Relaxed structures: Zr3O

In Zr3O, every Zr atom was replaced by Ti or Hf. Each began in the structure of Zr3O, and the atoms and the lattice relaxed within its symmetry.

Zr3O (R-3c), relaxed in BEEF-vdW (VASP):
{"group": "R-3c", "cell": {"a": 5.671, "c": 15.661}, "sites": [["O", "6b", 0, 0, 0], ["Zr", "18e", 0, 0.3398, 0.25]]}

Zr3O (R-3c), relaxed in LDA (VASP):
{"group": "R-3c", "cell": {"a": 5.554, "c": 15.331}, "sites": [["O", "6b", 0, 0, 0], ["Zr", "18e", 0, 0.3411, 0.75]]}

Zr3O (R-3c), relaxed in HISS (our DFT code):
{"group": "R-3c", "cell": {"a": 5.642, "c": 15.531}, "sites": [["O", "6b", 0, 0, 0], ["Zr", "18e", 0, 0.3432, 0.25]]}

Zr3O (R-3c), relaxed in rev-vdW-DF2 (CP2K):
{"group": "R-3c", "cell": {"a": 5.629, "c": 15.542}, "sites": [["O", "6b", 0, 0, 0], ["Zr", "18e", 0, 0.3405, 0.25]]}

Ti3O (R-3c), relaxed in r2SCAN (our DFT code):
{"group": "R-3c", "cell": {"a": 5.131, "c": 14.296}, "sites": [["O", "6b", 0, 0, 0], ["Ti", "18e", 0, 0.3426, 0.25]]}

Ti3O (R-3c), relaxed in PBEsol (our DFT code):
{"group": "R-3c", "cell": {"a": 5.084, "c": 14.218}, "sites": [["O", "6b", 0, 0, 0], ["Ti", "18e", 0, 0.3417, 0.25]]}

Ti3O (R-3c), relaxed in LDA (VASP):
{"group": "R-3c", "cell": {"a": 5.035, "c": 14.099}, "sites": [["O", "6b", 0, 0, 0], ["Ti", "18e", 0, 0.3412, 0.75]]}

Ti3O (R-3c), relaxed in r2SCAN+SOC (our DFT code):
{"group": "R-3c", "cell": {"a": 5.132, "c": 14.296}, "sites": [["O", "6b", 0, 0, 0], ["Ti", "18e", 0, 0.3427, 0.75]]}

Ti3O (R-3c), relaxed in HSE06 (our DFT code):
{"group": "R-3c", "cell": {"a": 5.105, "c": 14.244}, "sites": [["O", "6b", 0, 0, 0], ["Ti", "18e", 0, 0.3436, 0.75]]}

Ti3O (R-3c), relaxed in HISS (our DFT code):
{"group": "R-3c", "cell": {"a": 5.093, "c": 14.186}, "sites": [["O", "6b", 0, 0, 0], ["Ti", "18e", 0, 0.3436, 0.75]]}

Hf3O (R-3c), relaxed in r2SCAN (our DFT code) (doubtful: two programs disagree under PBEsol):
{"group": "R-3c", "cell": {"a": 5.573, "c": 15.29}, "sites": [["Hf", "18e", 0, 0.3381, 0.75], ["O", "6b", 0, 0, 0]]}

Hf3O (R-3c), relaxed in PBEsol (our DFT code) (doubtful: two programs disagree under PBEsol):
{"group": "R-3c", "cell": {"a": 5.525, "c": 15.221}, "sites": [["Hf", "18e", 0, 0.3372, 0.75], ["O", "6b", 0, 0, 0]]}

Hf3O (R-3c), relaxed in BEEF-vdW (VASP):
{"group": "R-3c", "cell": {"a": 5.594, "c": 15.371}, "sites": [["Hf", "18e", 0, 0.3365, 0.25], ["O", "6b", 0, 0, 0]]}

Hf3O (R-3c), relaxed in LDA (VASP):
{"group": "R-3c", "cell": {"a": 5.467, "c": 15.056}, "sites": [["Hf", "18e", 0, 0.3377, 0.75], ["O", "6b", 0, 0, 0]]}

Hf3O (R-3c), relaxed in r2SCAN+SOC (our DFT code):
{"group": "R-3c", "cell": {"a": 5.57, "c": 15.278}, "sites": [["Hf", "18e", 0, 0.3381, 0.25], ["O", "6b", 0, 0, 0]]}

Hf3O (R-3c), relaxed in HSE06 (our DFT code):
{"group": "R-3c", "cell": {"a": 5.585, "c": 15.333}, "sites": [["Hf", "18e", 0, 0.3394, 0.25], ["O", "6b", 0, 0, 0]]}

Hf3O (R-3c), relaxed in HISS (our DFT code):
{"group": "R-3c", "cell": {"a": 5.582, "c": 15.292}, "sites": [["Hf", "18e", 0, 0.3396, 0.75], ["O", "6b", 0, 0, 0]]}

Hf3O (R-3c), relaxed in rev-vdW-DF2 (CP2K):
{"group": "R-3c", "cell": {"a": 5.557, "c": 15.338}, "sites": [["Hf", "18e", 0, 0.3384, 0.25], ["O", "6b", 0, 0, 0]]}

Ti3O (R-3c), held on the lattice of Zr3O, relaxed in r2SCAN (our DFT code):
{"group": "R-3c", "cell": {"a": 5.657, "c": 15.581}, "sites": [["O", "6b", 0, 0, 0], ["Ti", "18e", 0, 0.365, 0.25]]}

Ti3O (R-3c), held on the lattice of Zr3O, relaxed in PBEsol (our DFT code):
{"group": "R-3c", "cell": {"a": 5.592, "c": 15.446}, "sites": [["O", "6b", 0, 0, 0], ["Ti", "18e", 0, 0.3657, 0.25]]}

Ti3O (R-3c), held on the lattice of Zr3O, relaxed in LDA (VASP):
{"group": "R-3c", "cell": {"a": 5.554, "c": 15.331}, "sites": [["O", "6b", 0, 0, 0], ["Ti", "18e", 0, 0.3684, 0.75]]}

Ti3O (R-3c), held on the lattice of Zr3O, relaxed in r2SCAN+SOC (our DFT code):
{"group": "R-3c", "cell": {"a": 5.657, "c": 15.579}, "sites": [["O", "6b", 0, 0, 0], ["Ti", "18e", 0, 0.365, 0.75]]}

Ti3O (R-3c), held on the lattice of Zr3O, relaxed in HSE06 (our DFT code):
{"group": "R-3c", "cell": {"a": 5.636, "c": 15.556}, "sites": [["O", "6b", 0, 0, 0], ["Ti", "18e", 0, 0.3657, 0.25]]}

Ti3O (R-3c), held on the lattice of Zr3O, relaxed in HISS (our DFT code):
{"group": "R-3c", "cell": {"a": 5.643, "c": 15.529}, "sites": [["O", "6b", 0, 0, 0], ["Ti", "18e", 0, 0.3651, 0.75]]}
